Relaxed structures: Mg3ZnO4

In Mg3ZnO4, every O atom was replaced by S or Se. Each began in the structure of Mg3ZnO4, and the atoms and the lattice relaxed within its symmetry.

Mg3ZnO4 (P-6m2), relaxed in PBEsol (VASP):
{"group": "P-6m2", "cell": {"a": 3.485, "c": 8.46}, "sites": [["Mg", "1e", "2/3", "1/3", 0], ["Mg", "2h", "1/3", "2/3", 0.2503], ["O", "1c", "1/3", "2/3", 0], ["O", "1d", "1/3", "2/3", 0.5], ["O", "2i", "2/3", "1/3", 0.2469], ["Zn", "1f", "2/3", "1/3", 0.5]]}

Mg3ZnS4 (P-6m2), relaxed in PBEsol (VASP):
{"group": "P-6m2", "cell": {"a": 4.22, "c": 10.575}, "sites": [["Mg", "1e", "2/3", "1/3", 0], ["Mg", "2h", "1/3", "2/3", 0.2501], ["S", "1c", "1/3", "2/3", 0], ["S", "1d", "1/3", "2/3", 0.5], ["S", "2i", "2/3", "1/3", 0.2523], ["Zn", "1f", "2/3", "1/3", 0.5]]}
